Relaxed structures: WMoTe4

Shear strain was applied to WMoTe4 between [1-100] and [0001]. The strain is the decrease of the right angle between them, in hundredths of a radian. Only the atoms relaxed in the strained cells.

WMoTe4 (P-6m2), +1.2% shear strain between [1-100] and [0001], relaxed in rev-vdW-DF2 (VASP):
{"group": "Cm", "cell": {"a": 6.122, "b": 3.534, "c": 14.094, "beta": 90.69}, "sites": [["Mo", "2a", 0.1668, 0.5, 0.5], ["Te", "2a", 0.0034, 0, 0.6288], ["Te", "2a", 0.1633, 0.5, 0.8706], ["Te", "2a", 0.1698, 0.5, 0.1294], ["Te", "2a", 0.4969, 0.5, 0.3712], ["W", "2a", 0.4998, 0.5, 0]]}

WMoTe4 (P-6m2), +2.4% shear strain between [1-100] and [0001], relaxed in rev-vdW-DF2 (VASP):
{"group": "Cm", "cell": {"a": 6.122, "b": 3.534, "c": 14.095, "beta": 91.38}, "sites": [["Mo", "2a", 0.1682, 0.5, 0.4999], ["Te", "2a", 0.0081, 0, 0.6288], ["Te", "2a", 0.1585, 0.5, 0.8707], ["Te", "2a", 0.1716, 0.5, 0.1295], ["Te", "2a", 0.4951, 0.5, 0.3711], ["W", "2a", 0.4984, 0.5, 0.0001]]}

WMoTe4 (P-6m2), +3.6% shear strain between [1-100] and [0001], relaxed in rev-vdW-DF2 (VASP):
{"group": "Cm", "cell": {"a": 6.123, "b": 3.534, "c": 14.096, "beta": 92.06}, "sites": [["Mo", "2a", 0.1705, 0.5, 0.4998], ["Te", "2a", 0.0136, 0, 0.6286], ["Te", "2a", 0.153, 0.5, 0.8708], ["Te", "2a", 0.1727, 0.5, 0.1296], ["Te", "2a", 0.4941, 0.5, 0.371], ["W", "2a", 0.4962, 0.5, 0.0002]]}
